Relaxed structures: Ca4GaSb

One point defect at a time was put into Ca4GaSb: Ca vacancy; Sb vacancy; Ga-on-Sb antisite. The perfect cell has 24 atoms. Its lattice was held, and the atoms relaxed.

Ca4GaSb (P4/mmm), relaxed in r2SCAN (our DFT code):
{"group": "P4/mmm", "cell": {"a": 5.212, "c": 7.435}, "sites": [["Ca", "4i", 0, 0.5, 0.2337], ["Ga", "1a", 0, 0, 0], ["Sb", "1d", 0.5, 0.5, 0.5]]}

Ca4GaSb (P4/mmm), relaxed in r2SCAN+SOC (our DFT code):
{"group": "P4/mmm", "cell": {"a": 5.212, "c": 7.431}, "sites": [["Ca", "4i", 0, 0.5, 0.2337], ["Ga", "1a", 0, 0, 0], ["Sb", "1d", 0.5, 0.5, 0.5]]}

Ca4GaSb (P4/mmm), relaxed in LDA (CP2K):
{"group": "P4/mmm", "cell": {"a": 5.094, "c": 7.279}, "sites": [["Ca", "4i", 0, 0.5, 0.235], ["Ga", "1a", 0, 0, 0], ["Sb", "1d", 0.5, 0.5, 0.5]]}

A neutral Ca vacancy in Ca4GaSb (P4/mmm), 24-atom cell, relaxed in r2SCAN (our DFT code):
23
Lattice="0 10.4241 0 -10.4241 0 0 5.2121 5.2121 7.4345" pbc="T T T"
Ca -5.212 2.606 1.789
Ca -7.995 5.045 1.762
Ca -2.429 5.045 1.762
Ca -5.212 7.818 1.753
Ca 0 7.818 1.81
Ca -7.995 10.591 1.762
Ca -2.429 10.591 1.762
Sb -7.796 7.818 3.724
Sb -2.629 7.818 3.724
Sb -7.741 13.03 3.762
Sb -2.683 13.03 3.762
Ca 0 13.03 5.458
Ca -2.602 5.191 5.649
Ca 2.602 5.191 5.649
Ca -2.602 10.445 5.649
Ca 2.602 10.445 5.649
Ca 0 7.818 5.675
Ca -5.212 13.03 5.666
Ca -5.212 7.818 5.99
Ga 0 5.225 7.424
Ga 0 10.411 7.424
Ga -5.212 10.556 7.367
Ga -5.212 15.505 7.367

A neutral Ca vacancy in Ca4GaSb (P4/mmm), 24-atom cell, relaxed in PBEsol (our DFT code):
23
Lattice="0 10.312 0 -10.312 0 0 5.156 5.156 7.3632" pbc="T T T"
Ca -7.911 4.992 1.75
Ca -2.401 4.992 1.75
Ca -5.156 7.734 1.739
Ca -7.911 10.476 1.75
Ca -2.401 10.476 1.75
Ca -5.156 2.578 1.773
Ca 0 7.734 1.795
Sb -7.704 7.734 3.686
Sb -2.608 7.734 3.686
Sb -7.661 12.89 3.721
Sb -2.651 12.89 3.721
Ca 0 12.89 5.403
Ca -2.577 5.137 5.59
Ca 2.577 5.137 5.59
Ca 0 7.734 5.613
Ca -2.577 10.331 5.59
Ca 2.577 10.331 5.59
Ca -5.156 12.89 5.612
Ca -5.156 7.734 5.945
Ga -5.156 10.443 7.297
Ga -5.156 15.337 7.297
Ga 0 5.167 7.354
Ga 0 10.301 7.354

A neutral Ca vacancy in Ca4GaSb (P4/mmm), 24-atom cell, relaxed in r2SCAN+SOC (our DFT code):
23
Lattice="0 10.4243 0 -10.4243 0 0 5.2122 5.2122 7.4308" pbc="T T T"
Ca -5.212 2.606 1.789
Ca -7.994 5.046 1.762
Ca -2.43 5.046 1.762
Ca -5.212 7.818 1.752
Ca 0 7.818 1.813
Ca -7.994 10.59 1.762
Ca -2.43 10.59 1.762
Sb -7.795 7.818 3.722
Sb -2.629 7.818 3.722
Sb -7.741 13.03 3.76
Sb -2.683 13.03 3.76
Ca 0 13.03 5.454
Ca -2.601 5.191 5.645
Ca 2.601 5.191 5.645
Ca -2.601 10.446 5.645
Ca 2.601 10.446 5.645
Ca 0 7.818 5.672
Ca -5.212 13.03 5.664
Ca -5.212 7.818 5.982
Ga 0 5.225 7.42
Ga 0 10.411 7.42
Ga -5.212 10.556 7.364
Ga -5.212 15.505 7.364

A neutral Ca vacancy in Ca4GaSb (P4/mmm), 24-atom cell, relaxed in LDA (CP2K):
23
Lattice="0 10.1886 0 -10.1886 0 0 5.0943 5.0943 7.2788" pbc="T T T"
Ca -5.094 2.547 1.747
Ca -7.831 4.924 1.727
Ca -2.358 4.924 1.727
Ca -5.094 7.641 1.711
Ca -7.831 10.359 1.727
Ca -2.358 10.359 1.727
Ca 0 7.641 1.768
Sb -7.61 7.641 3.642
Sb -2.579 7.641 3.642
Sb -7.563 12.736 3.681
Sb -2.625 12.736 3.681
Ca 0 12.736 5.328
Ca -2.546 5.078 5.53
Ca 2.546 5.078 5.53
Ca 0 7.641 5.548
Ca -2.546 10.205 5.53
Ca 2.546 10.205 5.53
Ca -5.094 12.736 5.555
Ca -5.094 7.641 5.907
Ga -5.094 10.32 7.21
Ga -5.094 15.152 7.21
Ga 0 5.108 7.267
Ga 0 10.174 7.267

A neutral Sb vacancy in Ca4GaSb (P4/mmm), 24-atom cell, relaxed in r2SCAN (our DFT code):
{"group": "I4/mmm", "cell": {"a": 10.424, "c": 14.869}, "sites": [["Ca", "16n", 0, 0.2494, 0.1326], ["Ca", "16n", 0, 0.2529, 0.3656], ["Ga", "8f", 0.25, 0.25, 0.25], ["Sb", "2a", 0, 0, 0], ["Sb", "4c", 0, 0.5, 0]]}

A neutral Sb vacancy in Ca4GaSb (P4/mmm), 24-atom cell, relaxed in PBEsol (our DFT code):
{"group": "I4/mmm", "cell": {"a": 10.312, "c": 14.726}, "sites": [["Ca", "16n", 0, 0.2496, 0.1324], ["Ca", "16n", 0, 0.2524, 0.3664], ["Ga", "8f", 0.25, 0.25, 0.25], ["Sb", "2a", 0, 0, 0], ["Sb", "4c", 0, 0.5, 0]]}

A neutral Sb vacancy in Ca4GaSb (P4/mmm), 24-atom cell, relaxed in r2SCAN+SOC (our DFT code):
{"group": "I4/mmm", "cell": {"a": 10.424, "c": 14.862}, "sites": [["Ca", "16n", 0, 0.2494, 0.1326], ["Ca", "16n", 0, 0.2529, 0.3656], ["Ga", "8f", 0.25, 0.25, 0.25], ["Sb", "2a", 0, 0, 0], ["Sb", "4c", 0, 0.5, 0]]}

A neutral Sb vacancy in Ca4GaSb (P4/mmm), 24-atom cell, relaxed in LDA (CP2K):
{"group": "I4/mmm", "cell": {"a": 10.189, "c": 14.558}, "sites": [["Ca", "16n", 0, 0.2498, 0.1324], ["Ca", "16n", 0, 0.2515, 0.3671], ["Ga", "8f", 0.25, 0.25, 0.25], ["Sb", "2a", 0, 0, 0], ["Sb", "4c", 0, 0.5, 0]]}

A neutral Ga-on-Sb antisite in Ca4GaSb (P4/mmm), 24-atom cell, relaxed in r2SCAN (our DFT code):
{"group": "I4/mmm", "cell": {"a": 10.424, "c": 14.869}, "sites": [["Ca", "16n", 0, 0.2412, 0.3733], ["Ca", "16n", 0, 0.2527, 0.1335], ["Ga", "2b", 0, 0, 0.5], ["Ga", "8f", 0.25, 0.25, 0.25], ["Sb", "2a", 0, 0, 0], ["Sb", "4c", 0, 0.5, 0]]}

A neutral Ga-on-Sb antisite in Ca4GaSb (P4/mmm), 24-atom cell, relaxed in PBEsol (our DFT code):
{"group": "I4/mmm", "cell": {"a": 10.312, "c": 14.726}, "sites": [["Ca", "16n", 0, 0.2417, 0.3733], ["Ca", "16n", 0, 0.2526, 0.1331], ["Ga", "2b", 0, 0, 0.5], ["Ga", "8f", 0.25, 0.25, 0.25], ["Sb", "2a", 0, 0, 0], ["Sb", "4c", 0, 0.5, 0]]}

A neutral Ga-on-Sb antisite in Ca4GaSb (P4/mmm), 24-atom cell, relaxed in r2SCAN+SOC (our DFT code):
{"group": "I4/mmm", "cell": {"a": 10.424, "c": 14.862}, "sites": [["Ca", "16n", 0, 0.2413, 0.3733], ["Ca", "16n", 0, 0.2527, 0.1334], ["Ga", "2b", 0, 0, 0.5], ["Ga", "8f", 0.25, 0.25, 0.25], ["Sb", "2a", 0, 0, 0], ["Sb", "4c", 0, 0.5, 0]]}

A neutral Ga-on-Sb antisite in Ca4GaSb (P4/mmm), 24-atom cell, relaxed in LDA (CP2K):
{"group": "I4/mmm", "cell": {"a": 10.189, "c": 14.558}, "sites": [["Ca", "16n", 0, 0.2417, 0.3734], ["Ca", "16n", 0, 0.2527, 0.1333], ["Ga", "2b", 0, 0, 0.5], ["Ga", "8f", 0.25, 0.25, 0.25], ["Sb", "2a", 0, 0, 0], ["Sb", "4c", 0, 0.5, 0]]}
